Relaxed structures: Na2LaSbTe4

One point defect at a time was put into Na2LaSbTe4: La-on-Na antisite (site 1 of 2); La-on-Sb antisite. The perfect cell has 32 atoms. Its lattice was held, and the atoms relaxed.

A neutral La-on-Na antisite (site 1 of 2) in Na2LaSbTe4 (P2/m), 32-atom cell, relaxed in r2SCAN (VASP):
{"group": "C2/m", "cell": {"a": 15.753, "b": 18.125, "c": 9.144, "beta": 125.17}, "sites": [["La", "2a", 0, 0, 0], ["La", "8j", 0.2482, 0.3747, 0.4954], ["Na", "2b", 0, 0.5, 0], ["Na", "4g", 0, 0.2501, 0], ["Na", "8j", 0.248, 0.1262, 0.9965], ["Sb", "2c", 0, 0, 0.5], ["Sb", "2d", 0, 0.5, 0.5], ["Sb", "4h", 0, 0.2589, 0.5], ["Te", "4i", 0.2438, 0, 0.2474], ["Te", "4i", 0.2449, 0, 0.7458], ["Te", "8j", 0.0013, 0.1228, 0.2608], ["Te", "8j", 0.0025, 0.375, 0.7348], ["Te", "8j", 0.2423, 0.2512, 0.7408]]}

A neutral La-on-Na antisite (site 1 of 2) in Na2LaSbTe4 (P2/m), 32-atom cell, relaxed in PBEsol (VASP):
{"group": "C2/m", "cell": {"a": 15.608, "b": 17.921, "c": 9.048, "beta": 125.26}, "sites": [["La", "2a", 0, 0, 0], ["La", "8j", 0.247, 0.3741, 0.4922], ["Na", "2b", 0, 0.5, 0], ["Na", "4g", 0, 0.2502, 0], ["Na", "8j", 0.2481, 0.1261, 0.9962], ["Sb", "2c", 0, 0, 0.5], ["Sb", "2d", 0, 0.5, 0.5], ["Sb", "4h", 0, 0.2565, 0.5], ["Te", "4i", 0.243, 0, 0.7448], ["Te", "4i", 0.2497, 0, 0.2538], ["Te", "8j", 0.0023, 0.1221, 0.2618], ["Te", "8j", 0.0026, 0.3744, 0.7353], ["Te", "8j", 0.2419, 0.2516, 0.7408]]}

A neutral La-on-Sb antisite in Na2LaSbTe4 (P2/m), 32-atom cell, relaxed in r2SCAN (VASP):
{"group": "C2/m", "cell": {"a": 15.753, "b": 18.125, "c": 9.144, "beta": 125.17}, "sites": [["La", "2c", 0, 0, 0.5], ["La", "8j", 0.249, 0.3744, 0.5016], ["Na", "2a", 0, 0, 0], ["Na", "2b", 0, 0.5, 0], ["Na", "4g", 0, 0.2497, 0], ["Na", "8j", 0.2487, 0.1257, 0.9994], ["Sb", "2d", 0, 0.5, 0.5], ["Sb", "4h", 0, 0.2528, 0.5], ["Te", "4i", 0.2413, 0.5, 0.7419], ["Te", "4i", 0.2492, 0.5, 0.2524], ["Te", "8j", 0.0009, 0.1297, 0.2583], ["Te", "8j", 0.0015, 0.3751, 0.7345], ["Te", "8j", 0.2406, 0.2492, 0.7402]]}

A neutral La-on-Sb antisite in Na2LaSbTe4 (P2/m), 32-atom cell, relaxed in PBEsol (VASP):
{"group": "C2/m", "cell": {"a": 15.608, "b": 17.921, "c": 9.048, "beta": 125.26}, "sites": [["La", "2c", 0, 0, 0.5], ["La", "8j", 0.2489, 0.3744, 0.5016], ["Na", "2a", 0, 0, 0], ["Na", "2b", 0, 0.5, 0], ["Na", "4g", 0, 0.2501, 0], ["Na", "8j", 0.2487, 0.1251, 0.9987], ["Sb", "2d", 0, 0.5, 0.5], ["Sb", "4h", 0, 0.2525, 0.5], ["Te", "4i", 0.2409, 0.5, 0.7411], ["Te", "4i", 0.2498, 0.5, 0.2539], ["Te", "8j", 0.0011, 0.1299, 0.2595], ["Te", "8j", 0.0014, 0.3753, 0.7343], ["Te", "8j", 0.2403, 0.2492, 0.7396]]}
